Orthorhombic Sr2YTaO6 from first principles

Sr2YTaO6 was derived from Sr2ScTaO6 (Cm; itself made from BaTiO3 by substitution) by replacing Sc by Y.

How was it computed?
Structure relaxed by PBEsol in the program VASP. Relaxed separately: the machine-learned potential SevenNet-0.

Computing times, on virtual CPUs of a shared server
Method | k-points | One run
PBEsol (VASP) | 8×8×4 | 3.8 min on 2 CPUs
SevenNet-0 | n/a | under 1 s on 1 CPU
One run is the wall time to compute the 10-atom cell from scratch, at fixed geometry with those k-points, plus any analysis of its bands, orbitals and charges, which differs between methods.

A machine-learned potential finds that this structure, once disturbed, distorts and gains at least 46 meV per atom.

Where are the atoms?
data_Sr2YTaO6
_symmetry_space_group_name_H-M 'Amm2'
_symmetry_Int_Tables_number 38
_cell_length_a 8.151
_cell_length_b 5.981
_cell_length_c 6.103
_cell_angle_alpha 90
_cell_angle_beta 90
_cell_angle_gamma 90
loop_
_atom_site_label
_atom_site_fract_x
_atom_site_fract_y
_atom_site_fract_z
O1 0 0.27 0.2772
O2 0.2732 0 0.5469
O3 0.5 0.2424 0.2684
Y1 0 0 0.4988
Sr1 0.2299 0 0.9531
Ta1 0.5 0 0.4678

Sr has 3 O at 2.50 to 2.56 Å; Y has 6 O at 2.11 to 2.25 Å; Ta has 6 O at 1.89 to 2.40 Å.

What does the calculation predict?
Band gap (eV): PBEsol gives 2.33
Formation energy (eV/atom): PBEsol gives −3.128, SevenNet-0 gives −3.059
Volume per atom (Å³): PBEsol gives 14.88, SevenNet-0 gives 15.62

In PBEsol the gap is nearly direct; the valence edge is mainly O p and Y p; the conduction edge is mainly Ta d.

What is known of its stability?
At 0 K, SevenNet-0 finds it unstable against strain.